Trigonal Mg6SbAs3 from first principles

This crystal was modelled from Zn3P2 (Pn-3m) by replacing P by As, then replacing Zn by Mg, then replacing 25% of the As by Sb in an ordered pattern.

How was it computed?
r2SCAN: meta-GGA DFT (our DFT code), gave the structure
HSE06: hybrid DFT (VASP), at the r2SCAN geometry
PBEsol: plane-wave DFT (VASP), relaxed for itself
PET-OMat-S: machine-learned potential, relaxed for itself

Computing times, on virtual CPUs of a shared Intel Xeon (Granite Rapids) server
Method | k-points | One run
r2SCAN (our DFT code) | 5×5×5 | 76 s on 1 CPU
r2SCAN (VASP) | 5×5×5 | not given
PBEsol (VASP) | 5×5×5 | not given
SCAN (VASP) | 5×5×5 | not given
HSE06 (VASP) | 3×3×3 | not given
PET-OMat-S | n/a | under 1 s on 1 CPU
One run is the wall time to compute the 10-atom cell from scratch, at fixed geometry with those k-points, plus any analysis of its bands, orbitals and charges, which differs between methods.

A machine-learned potential finds that this structure, once disturbed, distorts and gains at least 19 meV per atom. The density of states is a broadened average over interpolated bands, and can be 20% or more from the value at the Fermi level itself.

Where are the atoms?
The crystal is trigonal (R-3m). Its primitive cell in extended XYZ format, in Å:
10
Lattice="-6.2704 -0.103 0.103 -0.103 -6.2704 -0.103 -0.103 0.103 6.2704" pbc="T T T"
Sb -1.722 -4.651 4.651
As -4.806 -4.754 1.568
As -4.806 -1.568 4.754
As -1.619 -1.568 1.568
Mg -3.19 -0.152 3.184
Mg -3.19 -3.184 0.152
Mg -6.319 -3.086 0.054
Mg -6.319 -0.054 3.086
Mg -3.287 -0.054 0.054
Mg -6.222 -3.184 3.184

What does the calculation predict?
Band gap (eV): r2SCAN gives 0.20, HSE06 gives 0.41, PBEsol gives 0.00
Formation energy (eV/atom): r2SCAN gives −0.557, PBEsol gives −0.388, PET-OMat-S gives −0.400
Volume per atom (Å³): r2SCAN gives 24.63, PBEsol gives 24.59, PET-OMat-S gives 25.25
Bulk modulus (GPa): PBEsol gives 48, PET-OMat-S gives 45
Density of states within 0.4 eV of E_F (states/eV per atom): PBEsol gives 0.11
Shear modulus (GPa): PBEsol gives 29, PET-OMat-S gives 27

What is known of its stability?
At 0 K, PBEsol finds it unstable, with imaginary vibration at the zone centre (down to 48i cm⁻¹).